Relaxed structures: FeNiO2

In FeNiO2, every Fe atom was replaced by Mn, Co or Cu. Each began in the structure of FeNiO2, and the atoms and the lattice relaxed within its symmetry.

MnNiO2 (P4/mmm), spin-polarized, relaxed in PBEsol (Quantum ESPRESSO):
{"group": "P4/mmm", "cell": {"a": 3.008, "c": 4.146}, "sites": [["Mn", "1a", 0, 0, 0], ["Ni", "1d", 0.5, 0.5, 0.5], ["O", "1b", 0, 0, 0.5], ["O", "1c", 0.5, 0.5, 0]]}

CoNiO2 (P4/mmm), spin-polarized, not the ground state, relaxed in PBEsol (Quantum ESPRESSO):
{"group": "P4/mmm", "cell": {"a": 2.894, "c": 4.215}, "sites": [["Co", "1a", 0, 0, 0], ["Ni", "1d", 0.5, 0.5, 0.5], ["O", "1b", 0, 0, 0.5], ["O", "1c", 0.5, 0.5, 0]]}

CuNiO2 (P4/mmm), unstable to distortion according to a learned potential, relaxed in PBEsol (Quantum ESPRESSO) (doubtful):
{"group": "P4/mmm", "cell": {"a": 2.926, "c": 4.134}, "sites": [["Cu", "1a", 0, 0, 0], ["Ni", "1d", 0.5, 0.5, 0.5], ["O", "1b", 0, 0, 0.5], ["O", "1c", 0.5, 0.5, 0]]}
